Relaxed structures: Hg2Zn5S6Se

Biaxial strain was applied to Hg2Zn5S6Se in the (0001) plane. Positive strain is tensile. Indices refer to the conventional cell of the ordered crystal (R3m). The atoms and the rest of the lattice relaxed, so that the only stress is the imposed one.

Hg2Zn5S6Se (R3m), -0.75% biaxial strain in the (0001) plane, relaxed in PBE (VASP):
{"group": "R3m", "cell": {"a": 3.935, "c": 69.541}, "sites": [["Hg", "3a", 0, 0, 0.4287], ["Hg", "3a", 0, 0, 0.5755], ["S", "3a", 0, 0, 0.0345], ["S", "3a", 0, 0, 0.1767], ["S", "3a", 0, 0, 0.3232], ["S", "3a", 0, 0, 0.4653], ["S", "3a", 0, 0, 0.6119], ["S", "3a", 0, 0, 0.7456], ["Se", "3a", 0, 0, 0.8896], ["Zn", "3a", 0, 0, 0.0007], ["Zn", "3a", 0, 0, 0.1428], ["Zn", "3a", 0, 0, 0.2894], ["Zn", "3a", 0, 0, 0.712], ["Zn", "3a", 0, 0, 0.8541]]}

Hg2Zn5S6Se (R3m), -1.5% biaxial strain in the (0001) plane, relaxed in PBE (VASP):
{"group": "R3m", "cell": {"a": 3.905, "c": 69.895}, "sites": [["Hg", "3a", 0, 0, 0.4243], ["Hg", "3a", 0, 0, 0.5711], ["S", "3a", 0, 0, 0.2545], ["S", "3a", 0, 0, 0.3881], ["S", "3a", 0, 0, 0.5347], ["S", "3a", 0, 0, 0.6769], ["S", "3a", 0, 0, 0.8234], ["S", "3a", 0, 0, 0.9656], ["Se", "3a", 0, 0, 0.1105], ["Zn", "3a", 0, 0, 0.1458], ["Zn", "3a", 0, 0, 0.288], ["Zn", "3a", 0, 0, 0.7105], ["Zn", "3a", 0, 0, 0.8571], ["Zn", "3a", 0, 0, 0.9992]]}

Hg2Zn5S6Se (R3m), -2.25% biaxial strain in the (0001) plane, relaxed in PBE (VASP):
{"group": "R3m", "cell": {"a": 3.875, "c": 70.251}, "sites": [["Hg", "3a", 0, 0, 0.4291], ["Hg", "3a", 0, 0, 0.5759], ["S", "3a", 0, 0, 0.0343], ["S", "3a", 0, 0, 0.1764], ["S", "3a", 0, 0, 0.323], ["S", "3a", 0, 0, 0.4652], ["S", "3a", 0, 0, 0.6118], ["S", "3a", 0, 0, 0.7453], ["Se", "3a", 0, 0, 0.8893], ["Zn", "3a", 0, 0, 0.0009], ["Zn", "3a", 0, 0, 0.1429], ["Zn", "3a", 0, 0, 0.2896], ["Zn", "3a", 0, 0, 0.7121], ["Zn", "3a", 0, 0, 0.8542]]}

Hg2Zn5S6Se (R3m), -2.25% biaxial strain in the (0001) plane, other dimensions held, relaxed in PBE (VASP):
{"group": "R3m", "cell": {"a": 3.875, "c": 69.198}, "sites": [["Hg", "3a", 0, 0, 0.429], ["Hg", "3a", 0, 0, 0.5758], ["S", "3a", 0, 0, 0.0344], ["S", "3a", 0, 0, 0.1766], ["S", "3a", 0, 0, 0.3231], ["S", "3a", 0, 0, 0.4653], ["S", "3a", 0, 0, 0.6119], ["S", "3a", 0, 0, 0.7454], ["Se", "3a", 0, 0, 0.8893], ["Zn", "3a", 0, 0, 0.0008], ["Zn", "3a", 0, 0, 0.1428], ["Zn", "3a", 0, 0, 0.2894], ["Zn", "3a", 0, 0, 0.712], ["Zn", "3a", 0, 0, 0.8541]]}
